Relaxed structures: Mg4S3Te

In Mg4S3Te, one Te atom in 4 (site 2 of 2) was replaced by Br, Sb or Bi. All runs used one cell of 32 atoms, in which the atoms and the lattice relaxed.

Mg4S3Te (Pm), relaxed in r2SCAN:
{"group": "Pm", "cell": {"a": 9.725, "b": 4.173, "c": 9.897, "beta": 93.71}, "sites": [["Mg", "1a", 0.0853, 0, 0.8907], ["Mg", "1a", 0.1641, 0, 0.3549], ["Mg", "1a", 0.5782, 0, 0.4176], ["Mg", "1a", 0.6435, 0, 0.8054], ["Mg", "1b", 0.3262, 0.5, 0.6607], ["Mg", "1b", 0.4587, 0.5, 0.0782], ["Mg", "1b", 0.8397, 0.5, 0.1993], ["Mg", "1b", 0.9066, 0.5, 0.585], ["S", "1a", 0.3571, 0, 0.5299], ["S", "1a", 0.7691, 0, 0.5982], ["S", "1b", 0.028, 0.5, 0.3747], ["S", "1b", 0.1004, 0.5, 0.7587], ["S", "1b", 0.5163, 0.5, 0.838], ["S", "1b", 0.6112, 0.5, 0.2891], ["Te", "1a", 0.281, 0, 0.1065], ["Te", "1a", 0.8425, 0, 0.0212]]}

Mg4S3Te (Pm), relaxed in PBEsol:
{"group": "Pm", "cell": {"a": 9.662, "b": 4.172, "c": 9.871, "beta": 93.88}, "sites": [["Mg", "1a", 0.0843, 0, 0.8913], ["Mg", "1a", 0.1652, 0, 0.3545], ["Mg", "1a", 0.5776, 0, 0.4166], ["Mg", "1a", 0.6415, 0, 0.8032], ["Mg", "1b", 0.3242, 0.5, 0.6603], ["Mg", "1b", 0.4613, 0.5, 0.0778], ["Mg", "1b", 0.8412, 0.5, 0.1998], ["Mg", "1b", 0.9057, 0.5, 0.5845], ["S", "1a", 0.3577, 0, 0.5313], ["S", "1a", 0.7694, 0, 0.5975], ["S", "1b", 0.0303, 0.5, 0.3757], ["S", "1b", 0.099, 0.5, 0.76], ["S", "1b", 0.5157, 0.5, 0.8372], ["S", "1b", 0.6121, 0.5, 0.2902], ["Te", "1a", 0.2825, 0, 0.1067], ["Te", "1a", 0.8403, 0, 0.0215]]}

Br substituting for Te (site 2 of 2) in Mg4S3Te (Pm), 1 in 4, spin-polarized, relaxed in r2SCAN:
32
Lattice="0 -8.198 0 9.9155 0 0.0052 -0.6206 4.099 9.7816" pbc="T T T"
Mg 4.024 -6.17 0.895
Mg 4.024 -2.028 0.895
Te 9.629 0 1.393
Mg 7.808 -6.182 1.607
Te 9.587 -4.099 1.643
Mg 7.808 -2.016 1.607
S 3.814 -4.099 2.238
S 3.746 0 2.257
Mg 1.721 -4.099 3.54
Mg 1.576 0 3.46
S 6.766 -6.175 3.803
S 6.766 -2.023 3.803
Mg 5.49 -4.099 4.115
Mg 5.426 0 4.067
S 1.377 -6.164 4.785
S 1.377 -2.034 4.785
Mg 8.844 -1.708 5.175
Mg 8.844 1.708 5.175
S 4.318 -4.099 6.304
S 4.405 0 6.335
Mg 3.011 -2.029 6.6
Mg 3.011 2.029 6.6
Te 8.456 -4.099 6.773
Br 8.35 0 7.48
Mg 6.006 -4.099 8.107
Mg 5.843 0 8.302
Mg 0.45 -4.099 8.769
S 1.826 -2.035 8.76
S 1.826 2.035 8.76
Mg 0.536 0 9.127
S 5.599 -2.089 9.531
S 5.599 2.089 9.531

Br substituting for Te (site 2 of 2) in Mg4S3Te (Pm), 1 in 4, spin-polarized, relaxed in PBEsol:
32
Lattice="0 -8.2054 0 9.8927 0 -0.0064 -0.6306 4.1027 9.7278" pbc="T T T"
Mg 4.018 -6.173 0.886
Mg 4.018 -2.032 0.886
Te 9.603 0 1.389
Mg 7.784 -6.189 1.582
Te 9.554 -4.103 1.643
Mg 7.784 -2.017 1.582
S 3.8 -4.103 2.215
S 3.742 0 2.232
Mg 1.592 0 3.441
Mg 1.727 -4.103 3.539
S 6.741 -6.18 3.776
S 6.741 -2.025 3.776
Mg 5.411 0 4.041
Mg 5.471 -4.103 4.085
S 1.362 -6.176 4.764
S 1.362 -2.03 4.764
Mg 8.815 -1.75 5.132
Mg 8.815 1.75 5.132
S 4.288 -4.103 6.258
S 4.382 0 6.292
Mg 3.001 -2.027 6.574
Mg 3.001 2.027 6.574
Te 8.426 -4.103 6.72
Br 8.335 0 7.377
Mg 5.983 -4.103 8.048
Mg 5.839 0 8.242
Mg 0.44 -4.103 8.727
S 1.802 -2.038 8.717
S 1.802 2.038 8.717
Mg 0.524 0 9.091
S 5.572 -2.093 9.454
S 5.572 2.093 9.454

Sb substituting for Te (site 2 of 2) in Mg4S3Te (Pm), 1 in 4, spin-polarized, relaxed in r2SCAN:
32
Lattice="0 -8.1443 0 10.0361 0 -0.0105 -0.6437 4.0722 9.8031" pbc="T T T"
Mg 4.109 -6.122 0.915
Mg 4.109 -2.022 0.915
Mg 7.925 -6.1 1.54
Mg 7.925 -2.044 1.54
Te 9.746 0 1.539
Te 9.754 -4.072 1.553
S 3.87 -4.072 2.282
S 3.879 0 2.313
Mg 1.727 -4.072 3.472
Mg 1.736 0 3.487
S 6.901 -6.103 3.766
S 6.901 -2.042 3.766
Mg 5.551 -4.072 4.116
Mg 5.57 0 4.157
S 1.313 -6.102 4.766
S 1.313 -2.043 4.766
Mg 8.922 -1.957 5.18
Mg 8.922 1.957 5.18
S 4.333 -4.072 6.283
S 4.295 0 6.288
Mg 2.95 -2.04 6.61
Mg 2.95 2.04 6.61
Te 8.498 -4.072 7.043
Sb 8.47 0 7.151
Mg 5.915 -4.072 8.176
Mg 5.899 0 8.174
S 1.883 -2.051 8.825
S 1.883 2.051 8.825
Mg 0.502 -4.072 8.986
Mg 0.514 0 8.983
S 5.627 -2.048 9.555
S 5.627 2.048 9.555

Sb substituting for Te (site 2 of 2) in Mg4S3Te (Pm), 1 in 4, spin-polarized, relaxed in PBEsol:
32
Lattice="0 -8.0935 0 10.0375 0 -0.0297 -0.6626 4.0467 9.7644" pbc="T T T"
Mg 4.109 -6.088 0.912
Mg 4.109 -2.006 0.912
Mg 7.911 -6.06 1.499
Te 9.77 -4.047 1.528
Mg 7.911 -2.034 1.499
Te 9.759 0 1.535
S 3.868 -4.047 2.27
S 3.883 0 2.313
Mg 1.742 -4.047 3.474
Mg 1.759 0 3.505
S 6.9 -6.06 3.72
S 6.9 -2.033 3.72
Mg 5.55 -4.047 4.09
Mg 5.584 0 4.143
S 1.298 -6.059 4.763
S 1.298 -2.034 4.763
Mg 8.911 -1.934 5.139
Mg 8.911 1.934 5.139
S 4.319 -4.047 6.237
S 4.272 0 6.241
Mg 2.938 -2.032 6.594
Mg 2.938 2.032 6.594
Te 8.475 -4.047 6.99
Sb 8.442 0 7.097
Mg 5.909 -4.047 8.114
Mg 5.885 0 8.11
S 1.863 -2.041 8.795
S 1.863 2.041 8.795
Mg 0.469 -4.047 8.941
Mg 0.489 0 8.921
S 5.593 -2.035 9.491
S 5.593 2.035 9.491

Bi substituting for Te (site 2 of 2) in Mg4S3Te (Pm), 1 in 4, spin-polarized, relaxed in r2SCAN:
32
Lattice="0 -8.1525 0 10.0591 0 -0.0055 -0.6403 4.0762 9.8011" pbc="T T T"
Mg 4.125 -6.14 0.925
Mg 4.125 -2.012 0.925
Mg 7.942 -6.108 1.536
Mg 7.942 -2.044 1.536
Te 9.767 0 1.543
Te 9.772 -4.076 1.575
S 3.879 -4.076 2.272
S 3.889 0 2.33
Mg 1.742 -4.076 3.471
Mg 1.739 0 3.491
S 6.911 -6.106 3.759
S 6.911 -2.047 3.759
Mg 5.56 -4.076 4.109
Mg 5.59 0 4.168
S 1.324 -6.104 4.762
S 1.324 -2.048 4.762
Mg 8.948 -1.976 5.155
Mg 8.948 1.976 5.155
S 4.345 -4.076 6.279
S 4.292 0 6.29
Mg 2.955 -2.046 6.609
Mg 2.955 2.046 6.609
Te 8.524 -4.076 7.033
Bi 8.495 0 7.181
Mg 5.94 -4.076 8.163
Mg 5.87 0 8.19
S 1.902 -2.064 8.833
S 1.902 2.064 8.833
Mg 0.5 -4.076 8.978
Mg 0.565 0 9.026
S 5.641 -2.059 9.556
S 5.641 2.059 9.556

Bi substituting for Te (site 2 of 2) in Mg4S3Te (Pm), 1 in 4, spin-polarized, relaxed in PBEsol:
32
Lattice="0 -8.1273 0 10.0611 0 -0.0114 -0.6462 4.0636 9.7342" pbc="T T T"
Mg 4.131 -6.127 0.923
Mg 4.131 -2 0.923
Mg 7.939 -6.089 1.499
Mg 7.939 -2.038 1.499
Te 9.768 -4.064 1.581
Te 9.765 0 1.567
S 3.881 -4.064 2.249
S 3.899 0 2.325
Mg 1.761 -4.064 3.459
Mg 1.764 0 3.495
S 6.902 -6.084 3.714
S 6.902 -2.043 3.714
Mg 5.559 -4.064 4.075
Mg 5.604 0 4.15
S 1.326 -6.081 4.744
S 1.326 -2.046 4.744
Mg 8.954 -1.963 5.072
Mg 8.954 1.963 5.072
S 4.333 -4.064 6.225
S 4.273 0 6.238
Mg 2.952 -2.044 6.584
Mg 2.952 2.044 6.584
Te 8.524 -4.064 6.962
Bi 8.493 0 7.12
Mg 5.948 -4.064 8.08
Mg 5.865 0 8.113
S 1.885 -2.063 8.79
S 1.885 2.063 8.79
Mg 0.474 -4.064 8.931
Mg 0.559 0 8.977
S 5.627 -2.055 9.466
S 5.627 2.055 9.466
